Computed properties of CaYAg2Ga4 (Amm2)

This crystal was derived from CaYAu2Ga4 (Amm2) by replacing Au by Ag.

Method
r2SCAN: meta-GGA DFT (VASP), gave the structure
PBEsol: plane-wave DFT (VASP), relaxed for itself
PET-MAD-S 1.6: machine-learned potential, relaxed for itself

Computing times, on virtual CPUs of a shared Intel Xeon server
Method | k-points | One run
r2SCAN (VASP) | 5×9×9 | not given
r2SCAN (GPAW) | 5×9×9 | 2.5 min on 8 CPUs
PBEsol (VASP) | 5×9×9 | not given
LAK (VASP) | 5×9×9 | not given
MS0 (VASP) | 5×9×9 | not given
PET-MAD-S 1.6 | n/a | under 1 s on 1 CPU
One run is the wall time to compute the 8-atom cell from scratch, at fixed geometry with those k-points, plus any analysis of its bands, orbitals and charges, which differs between methods.

The density of states is a broadened average over interpolated bands, and can be 20% or more from the value at the Fermi level itself.

Structure
data_CaYAg2Ga4
_symmetry_space_group_name_H-M 'Amm2'
_symmetry_Int_Tables_number 38
_cell_length_a 6.644
_cell_length_b 4.553
_cell_length_c 10.369
_cell_angle_alpha 90
_cell_angle_beta 90
_cell_angle_gamma 90
loop_
_atom_site_label
_atom_site_fract_x
_atom_site_fract_y
_atom_site_fract_z
Ca1 0 0 0.9982
Ga1 0.1958 0 0.7097
Ga2 0.3074 0 0.4723
Y1 0.5 0 0.1885
Ag1 0 0 0.2932
Ag2 0.5 0 0.8915

Stability
At 0 K, PET-MAD-S 1.6 finds no imaginary vibration in a supercell of 64 atoms.

Properties
Property | r2SCAN | PBEsol | PET-MAD-S 1.6
Formation energy (eV/atom) | −0.475 | −0.482 | −0.498
Volume per atom (Å³) | 19.60 | 19.05 | 19.55
Bulk modulus (GPa) | n/a | n/a | 72
Density of states at E_F (states/eV per atom) | 0.30 | 0.32 | n/a

It has no band gap in r2SCAN.